Relaxed structures: Bi2Sb4Te9

One point defect at a time was put into a sheet of Bi2Sb4Te9: Sb vacancy (site 1 of 4); Sb-on-Te antisite (site 3 of 9); Te vacancy (site 8 of 9). The perfect cell has 30 atoms. Its lattice was held, and the atoms relaxed.

A sheet of Bi2Sb4Te9, relaxed in r2SCAN:
30
Lattice="2.163 11.2614 0 -8.6519 0 0 0 0 20.4743" pbc="T T F"
Te -4.327 2.5 6.53
Te -0.001 2.5 6.53
Te -6.489 6.258 6.506
Te -2.163 6.258 6.506
Te -4.325 10.014 6.51
Te 0.001 10.014 6.51
Sb -6.488 1.235 8.199
Sb -2.162 1.235 8.199
Sb -4.324 5.017 8.181
Sb 0.002 5.017 8.181
Sb -6.487 8.754 8.173
Sb -2.161 8.754 8.173
Te -6.489 3.756 10.16
Te -2.163 3.756 10.16
Te -4.326 7.518 10.154
Te 0 7.518 10.154
Te -6.489 11.243 10.177
Te -2.163 11.243 10.177
Bi -4.328 2.489 12.223
Bi -0.002 2.489 12.223
Bi -6.49 6.27 12.232
Bi -2.164 6.27 12.232
Sb -4.329 10.03 12.213
Sb -0.003 10.03 12.213
Te -6.489 1.163 13.941
Te -2.163 1.163 13.941
Te -6.489 8.841 13.907
Te -2.163 8.841 13.907
Te -4.325 5.003 13.984
Te 0.001 5.003 13.984

A sheet of Bi2Sb4Te9, relaxed in PBEsol:
30
Lattice="2.1345 11.1115 0 -8.5382 0 0 0 0 20.4743" pbc="T T F"
Te -6.404 6.174 6.524
Te -2.135 6.174 6.524
Te -4.268 9.883 6.527
Te 0.001 9.883 6.527
Te -4.271 2.469 6.554
Te -0.002 2.469 6.554
Sb -6.403 1.221 8.228
Sb -2.134 1.221 8.228
Sb -4.268 4.949 8.209
Sb 0.001 4.949 8.209
Sb -6.402 8.637 8.193
Sb -2.132 8.637 8.193
Te -6.403 3.707 10.155
Te -2.134 3.707 10.155
Te -4.269 7.423 10.156
Te 0 7.423 10.156
Te -6.404 11.089 10.175
Te -2.135 11.089 10.175
Bi -4.271 2.456 12.209
Bi -0.002 2.456 12.209
Bi -6.404 6.187 12.212
Bi -2.135 6.187 12.212
Sb -4.271 9.89 12.167
Sb -0.002 9.89 12.167
Te -6.403 1.14 13.925
Te -2.134 1.14 13.925
Te -6.404 8.73 13.882
Te -2.135 8.73 13.882
Te -4.268 4.936 13.974
Te 0.001 4.936 13.974

A neutral Sb vacancy (site 1 of 4) in a sheet of Bi2Sb4Te9, 30-atom cell, spin-polarized, relaxed in r2SCAN:
29
Lattice="2.163 11.2614 0 -8.6519 0 0 0 0 20.4743" pbc="T T F"
Te 0.031 10.075 6.523
Te -4.37 2.514 6.588
Te 0.01 2.536 6.585
Te -6.509 6.195 6.582
Te -2.128 6.31 6.587
Te -4.332 9.921 6.601
Sb -2.181 1.379 8.009
Sb -0.02 4.909 8.147
Sb -4.336 4.881 8.17
Sb -6.407 8.783 8.201
Sb -2.217 8.792 8.177
Te -4.393 0.049 10.205
Te -6.477 3.739 10.2
Te -2.167 3.74 10.19
Te -4.313 7.545 10.181
Te 0 7.517 10.238
Te -6.428 11.254 10.217
Sb 0.003 10.075 11.927
Sb -4.327 10.014 12.121
Bi -6.5 6.178 12.193
Bi -4.347 2.502 12.288
Bi 0.006 2.477 12.264
Bi -2.143 6.272 12.283
Te -6.583 8.907 13.763
Te -2.067 8.889 13.824
Te -6.501 1.128 13.95
Te -2.157 1.094 13.882
Te -4.325 5.02 14.045
Te 0.005 4.99 14.023

A neutral Sb vacancy (site 1 of 4) in a sheet of Bi2Sb4Te9, 30-atom cell, spin-polarized, relaxed in PBEsol (doubtful):
29
Lattice="2.1345 11.1115 0 -8.5382 0 0 0 0 20.4743" pbc="T T F"
Te 0.027 9.919 6.547
Te 0.005 2.459 6.627
Te -6.415 6.134 6.606
Te -2.11 6.206 6.617
Te -4.368 2.409 6.706
Te -4.273 9.923 6.672
Sb -2.144 1.293 8.153
Sb -0.001 4.848 8.204
Sb -4.275 4.851 8.224
Sb -6.341 8.683 8.226
Sb -2.177 8.696 8.201
Te -8.432 0.044 10.147
Te -4.376 0.082 10.149
Te -6.398 3.621 10.173
Te -2.131 3.678 10.192
Te -4.251 7.435 10.169
Te -0.002 7.403 10.176
Sb 0.009 9.974 11.847
Bi -6.415 6.095 12.132
Sb -4.267 9.878 12.115
Bi -2.116 6.193 12.242
Bi 0.01 2.443 12.259
Bi -4.289 2.46 12.282
Te -6.514 8.781 13.71
Te -2.017 8.801 13.768
Te -2.129 1.037 13.865
Te -6.41 1.1 13.957
Te 0.017 4.931 13.993
Te -4.272 4.968 14.005

A neutral Sb-on-Te antisite (site 3 of 9) in a sheet of Bi2Sb4Te9, 30-atom cell, spin-polarized, relaxed in r2SCAN:
30
Lattice="2.163 11.2614 0 -8.6519 0 0 0 0 20.4743" pbc="T T F"
Te -4.335 2.525 6.549
Te -2.149 6.281 6.508
Te -4.338 9.947 6.493
Te 0.003 10.024 6.497
Te 0.006 2.514 6.553
Te -6.496 6.224 6.554
Sb -2.188 8.717 8.091
Sb -2.161 1.245 8.175
Sb -6.462 8.762 8.167
Sb -6.482 1.328 8.285
Sb -4.377 4.988 8.259
Sb 0.044 5.005 8.266
Sb -6.482 3.762 10.095
Te -4.328 7.514 10.149
Te -2.163 3.755 10.17
Te 0 7.503 10.163
Te -6.479 11.253 10.171
Te -2.168 11.26 10.187
Bi -4.368 2.499 12.188
Bi 0.028 2.503 12.215
Bi -6.496 6.235 12.195
Bi -2.159 6.259 12.238
Sb -4.327 10.036 12.188
Sb 0 10.038 12.222
Te -6.488 1.152 13.935
Te -2.157 1.16 13.916
Te -6.492 8.846 13.883
Te -2.156 8.847 13.897
Te -4.331 5.005 13.983
Te 0.004 4.996 13.987

A neutral Sb-on-Te antisite (site 3 of 9) in a sheet of Bi2Sb4Te9, 30-atom cell, spin-polarized, relaxed in PBEsol (doubtful):
30
Lattice="2.1345 11.1115 0 -8.5382 0 0 0 0 20.4743" pbc="T T F"
Te -2.133 6.177 6.547
Te -4.287 9.848 6.526
Te -0.011 9.886 6.527
Te -4.278 2.498 6.562
Te 0.003 2.483 6.564
Te -6.419 6.153 6.565
Sb -2.133 1.231 8.211
Sb -6.397 8.648 8.195
Sb -2.161 8.608 8.157
Sb -6.392 1.292 8.274
Sb -4.312 4.928 8.27
Sb 0.04 4.925 8.289
Sb -6.396 3.703 10.122
Te -2.137 3.704 10.155
Te -4.273 7.422 10.157
Te -0.005 7.415 10.159
Te -6.395 11.107 10.168
Te -2.13 11.099 10.17
Bi -4.304 2.467 12.175
Bi 0.036 2.478 12.19
Bi -6.41 6.133 12.173
Bi -2.134 6.178 12.218
Sb -4.266 9.893 12.152
Sb 0.016 9.903 12.166
Te -6.399 1.135 13.916
Te -2.128 1.133 13.898
Te -6.394 8.734 13.855
Te -2.12 8.734 13.865
Te -4.272 4.935 13.974
Te 0.003 4.934 13.979

A neutral Te vacancy (site 8 of 9) in a sheet of Bi2Sb4Te9, 30-atom cell, relaxed in r2SCAN:
29
Lattice="2.163 11.2614 0 -8.6519 0 0 0 0 20.4743" pbc="T T F"
Te -0.011 2.487 6.539
Te -6.459 6.228 6.516
Te -2.124 6.251 6.482
Te -4.299 10.008 6.497
Te 0.013 10.002 6.5
Te -4.304 2.526 6.562
Sb -2.106 8.751 8.071
Sb -6.603 1.356 8.194
Sb -4.319 4.953 8.179
Sb -0.007 5.068 8.209
Sb -6.426 8.748 8.161
Sb -2.161 1.217 8.299
Te 0.037 7.504 10.126
Te -6.474 11.248 10.149
Te -2.163 3.724 10.168
Te -6.488 3.776 10.16
Te -4.267 7.52 10.156
Te -2.154 11.223 10.247
Sb -0.22 10.137 12.044
Bi -4.425 2.516 12.283
Bi 0.036 2.481 12.302
Bi -2.043 6.207 12.277
Bi -6.297 6.586 12.259
Sb -4.574 9.657 12.267
Te -2.251 8.832 13.825
Te -6.538 1.065 13.938
Te -2.21 1.146 13.908
Te -4.305 5.061 13.974
Te 0.129 5.057 13.974

A neutral Te vacancy (site 8 of 9) in a sheet of Bi2Sb4Te9, 30-atom cell, relaxed in PBEsol:
29
Lattice="2.1345 11.1115 0 -8.5382 0 0 0 0 20.4743" pbc="T T F"
Te -6.355 6.142 6.535
Te -2.11 6.162 6.502
Te -4.244 9.917 6.546
Te 0.025 9.869 6.529
Te -4.236 2.459 6.593
Te -0.031 2.46 6.573
Sb -2.096 8.634 8.14
Sb -6.472 1.318 8.229
Sb -4.246 4.931 8.225
Sb -0.001 4.963 8.202
Sb -6.355 8.631 8.198
Sb -2.164 1.185 8.311
Te -4.198 7.411 10.117
Te 0.019 7.418 10.122
Te -2.125 3.673 10.179
Te -6.4 3.777 10.191
Te -2.179 11.046 10.241
Te -6.373 11.087 10.174
Sb -0.139 9.944 12.018
Bi -4.334 2.467 12.231
Bi -2.066 6.16 12.242
Bi -6.288 6.448 12.209
Sb -4.498 9.632 12.237
Bi 0.027 2.458 12.254
Te -2.19 8.741 13.811
Te -6.446 1.004 13.899
Te -2.163 1.118 13.876
Te -4.277 4.985 13.94
Te 0.133 5.014 13.939
